Relaxed structures: MnCo5

Films of MnCo5 were cut with (110) or (101) faces. Each has the bulk's composition, and bare surfaces. Indices refer to the conventional cell of the ordered crystal (P4/mmm). On the cubic axes of the simpler crystal in which Mn and Co aren't told apart, (110) is of the type {100} and (101) is of the type {331}. The in-plane lattice was held at the bulk's, and all atoms relaxed.

The (110) surface of MnCo5 (P4/mmm), 10.3 Å film, spin-polarized, relaxed in PBEsol (doubtful):
36
Lattice="10.3792 0 0 0 3.4451 0 0 0 21.6185" pbc="T T F"
Mn 0 1.723 6.328
Co 1.856 0 6.478
Co 5.19 0 6.485
Co 8.523 0 6.478
Co 3.503 1.723 6.516
Co 6.876 1.723 6.516
Mn 0 0 8.161
Co 3.486 0 8.214
Co 6.893 0 8.214
Co 1.78 1.723 8.165
Co 5.19 1.723 8.216
Co 8.6 1.723 8.165
Mn 0 1.723 9.839
Co 1.709 0 9.929
Co 8.67 0 9.929
Co 5.19 0 9.957
Co 3.432 1.723 9.951
Co 6.947 1.723 9.951
Co 3.432 0 11.667
Co 6.947 0 11.667
Co 1.709 1.723 11.69
Co 5.19 1.723 11.662
Co 8.67 1.723 11.69
Mn 0 0 11.78
Co 5.19 0 13.403
Co 3.486 1.723 13.405
Co 6.893 1.723 13.405
Co 1.78 0 13.454
Co 8.6 0 13.454
Mn 0 1.723 13.457
Co 3.503 0 15.103
Co 6.876 0 15.103
Co 1.856 1.723 15.141
Co 5.19 1.723 15.134
Co 8.523 1.723 15.141
Mn 0 0 15.29

The (101) surface of MnCo5 (P4/mmm), 11.9 Å film, spin-polarized, relaxed in PBEsol (doubtful):
30
Lattice="10.6612 0 0 0 2.4361 0 0 0 24.0844" pbc="T T F"
Co 6.737 0 6.599
Co 1.383 1.218 6.569
Mn 10.085 0 7.321
Co 4.787 1.218 7.311
Co 2.822 0 8.03
Co 8.16 1.218 8.052
Co 6.182 0 8.863
Co 0.872 1.218 8.875
Mn 9.554 0 9.647
Co 4.21 1.218 9.653
Co 2.253 0 10.456
Co 7.613 1.218 10.464
Co 5.629 0 11.259
Co 0.272 1.218 11.256
Mn 8.986 0 12.042
Co 3.656 1.218 12.042
Co 1.683 0 12.825
Co 7.039 1.218 12.829
Co 5.058 0 13.629
Co 10.36 1.218 13.62
Mn 8.419 0 14.437
Co 3.102 1.218 14.431
Co 1.13 0 15.221
Co 6.44 1.218 15.209
Co 9.812 1.218 16.032
Co 4.489 0 16.054
Mn 7.888 0 16.763
Co 2.524 1.218 16.774
Co 0.574 0 17.485
Co 5.929 1.218 17.516
